Computed properties of NaCl2F (P4/mmm)

This crystal was derived from RbCl2F (P4/mmm) by replacing Rb by Na.

Structure relaxed by r2SCAN in our DFT code. Also run on that structure: the hybrid HSE06 (our DFT code). Relaxed separately: PBEsol (VASP).

Computing times, on virtual CPUs of a shared AMD EPYC server
Method | k-points | One run
r2SCAN (our DFT code) | 9×9×5 | 20 s on 1 CPU
PBEsol (VASP) | 9×9×5 | not given
LAK (VASP) | 9×9×5 | not given
TASK (VASP) | 9×9×5 | not given
DD-r2SCANH (VASP) | 5×5×3 | not given
HSE06 (our DFT code) | 5×5×3 | 16 s on 1 CPU
RPA@r2SCAN (VASP) | n/a | not given
One run is the wall time to compute the 4-atom cell from scratch, at fixed geometry with those k-points, plus any analysis of its bands, orbitals and charges, which differs between methods. One run of DD-r2SCANH (VASP) leaves out the run for its permittivity. The RPA's time for a cell covers about twenty starts of its program, on the primitive cell and several k-meshes, which count as one run.

A machine-learned potential finds that this structure, once disturbed, distorts and gains at least 10 meV per atom.

data_NaCl2F
_symmetry_space_group_name_H-M 'P4/mmm'
_symmetry_Int_Tables_number 123
_cell_length_a 3.394
_cell_length_b 3.394
_cell_length_c 7.032
_cell_angle_alpha 90
_cell_angle_beta 90
_cell_angle_gamma 90
loop_
_atom_site_label
_atom_site_fract_x
_atom_site_fract_y
_atom_site_fract_z
F1 0.5 0.5 0
Cl1 0.5 0.5 0.3555
Na1 0 0 0

At 0 K, r2SCAN finds no imaginary vibration at the zone centre, though PBEsol finds it unstable against strain. The RPA's numerical error is about 5 meV per atom in a crystal with a clear gap and 15 in one without, or at times three times that, so it doesn't resolve smaller differences. In RPA@r2SCAN (VASP), at the r2SCAN geometry, this crystal's formation energy from the elements is −1.416 eV/atom.

Property | Method and value
Band gap (eV) | r2SCAN gives 1.84, HSE06 gives 3.02, PBEsol gives 1.47
Formation energy (eV/atom) | r2SCAN gives −1.412, PBEsol gives −1.320
Volume per atom (Å³) | r2SCAN gives 20.25, PBEsol gives 19.97
Mean static permittivity | r2SCAN gives 8.2, PBEsol gives 9.8
Harmonic-mean electron mass (m_e) | r2SCAN gives 0.558, PBEsol gives 0.488

In r2SCAN the gap is indirect; the valence edge is mainly Cl p; the conduction edge is mainly Cl p. The hybrid DD-r2SCANH in the program VASP disagrees on the band gap, giving 4.95 eV. TASK in the program VASP disagrees on the harmonic-mean electron mass, giving 0.703 m_e. TASK in the program GPAW has no result, as it didn't converge within the allowed steps. The cohesive energies that follow leave out zero-point motion and spin-orbit coupling. Auxiliary-field quantum Monte Carlo (AFQMC, in our DFT code with VASP) gives a cohesive energy of 2.59 ± 0.06 eV/atom at the r2SCAN geometry, while PBEsol gives 2.74, r2SCAN gives 2.52, Hartree-Fock gives 1.40 and the RPA on Hartree-Fock's orbitals gives 2.33.